Relaxed structures: InAlO3

In InAlO3, every In atom was replaced by Ga or Lu. Each began in the structure of InAlO3, and the atoms and the lattice relaxed within its symmetry.

LuAlO3 (Cm), relaxed in PBE (VASP):
{"group": "Cm", "cell": {"a": 11.603, "b": 3.177, "c": 7.372, "beta": 118.02}, "sites": [["Al", "2a", 0.2587, 0.5, 0.8108], ["Al", "2a", 0.454, 0, 0.7067], ["Lu", "2a", 0.173, 0, 0.152], ["Lu", "2a", 0.4883, 0.5, 0.3763], ["O", "2a", 0.0108, 0, 0.8356], ["O", "2a", 0.0739, 0.5, 0.2409], ["O", "2a", 0.0914, 0.5, 0.6242], ["O", "2a", 0.277, 0.5, 0.0673], ["O", "2a", 0.3123, 0, 0.7623], ["O", "2a", 0.3605, 0, 0.4238]]}

GaAlO3 (P1), held on the lattice of InAlO3, relaxed in PBE (VASP):
10
Lattice="0.0001 -3.1315 0 -6.0638 1.5659 0.2457 1.6302 0 -6.2613" pbc="T T T"
O -2.765 -1.565 -5.615
Ga 0.199 0 -4.879
Ga -2.926 0.001 -4.449
O -4.848 0 -4.317
O -1.232 0 -3.623
O -3.217 -1.566 -2.209
O 0.412 -1.566 -1.662
Al -1.506 -1.566 -1.6
Al -4.694 -1.566 -1.188
O -1.59 -0.001 -0.537
